Relaxed structures: Sc2Al3N5

In Sc2Al3N5, every Al atom was replaced by B, Ga or In. Each began in the structure of Sc2Al3N5, and the atoms and the lattice relaxed within its symmetry.

Sc2Al3N5 (Imm2), relaxed in r2SCAN+SOC:
{"group": "Imm2", "cell": {"a": 3.222, "b": 16.718, "c": 4.412}, "sites": [["Al", "2a", 0, 0, 0.9928], ["Al", "4d", 0, 0.4085, 0.9973], ["N", "2b", 0, 0.5, 0.7352], ["N", "4d", 0, 0.0898, 0.7327], ["N", "4d", 0, 0.3088, 0.7859], ["Sc", "4d", 0, 0.1946, 0.9951]]}

Sc2B3N5 (Imm2), relaxed in PBEsol:
{"group": "Imm2", "cell": {"a": 2.806, "b": 16.69, "c": 3.475}, "sites": [["B", "2a", 0, 0, 0.9869], ["B", "4d", 0, 0.4224, 0.0016], ["N", "2b", 0, 0.5, 0.7291], ["N", "4d", 0, 0.0726, 0.7286], ["N", "4d", 0, 0.3219, 0.8762], ["Sc", "4d", 0, 0.1872, 0.9106]]}

Sc2B3N5 (Imm2), relaxed in r2SCAN+SOC:
{"group": "Imm2", "cell": {"a": 2.819, "b": 16.779, "c": 3.486}, "sites": [["B", "2a", 0, 0, 0.9858], ["B", "4d", 0, 0.423, 0.0024], ["N", "2b", 0, 0.5, 0.7304], ["N", "4d", 0, 0.0723, 0.7299], ["N", "4d", 0, 0.322, 0.8745], ["Sc", "4d", 0, 0.1866, 0.9101]]}

Sc2Ga3N5 (Imm2), relaxed in r2SCAN+SOC:
{"group": "Imm2", "cell": {"a": 3.282, "b": 16.704, "c": 4.575}, "sites": [["Ga", "2a", 0, 0, 0.9925], ["Ga", "4d", 0, 0.4059, 0.9973], ["N", "2b", 0, 0.5, 0.7367], ["N", "4d", 0, 0.0932, 0.7362], ["N", "4d", 0, 0.3053, 0.775], ["Sc", "4d", 0, 0.1958, 0.002]]}

Sc2In3N5 (Imm2), relaxed in r2SCAN+SOC:
{"group": "Imm2", "cell": {"a": 3.508, "b": 17.402, "c": 4.948}, "sites": [["In", "2a", 0, 0, 0.9987], ["In", "4d", 0, 0.3974, 0.9996], ["N", "2b", 0, 0.5, 0.7539], ["N", "4d", 0, 0.1033, 0.7564], ["N", "4d", 0, 0.2961, 0.7402], ["Sc", "4d", 0, 0.2014, 0.0024]]}

Sc2Ga3N5 (Imm2), held on the lattice of Sc2Al3N5, relaxed in r2SCAN+SOC:
{"group": "Imm2", "cell": {"a": 3.222, "b": 16.717, "c": 4.412}, "sites": [["Ga", "2a", 0, 0, 0.9934], ["Ga", "4d", 0, 0.4064, 0.9964], ["N", "2b", 0, 0.5, 0.7379], ["N", "4d", 0, 0.0924, 0.7377], ["N", "4d", 0, 0.3057, 0.779], ["Sc", "4d", 0, 0.1955, 0.9962]]}
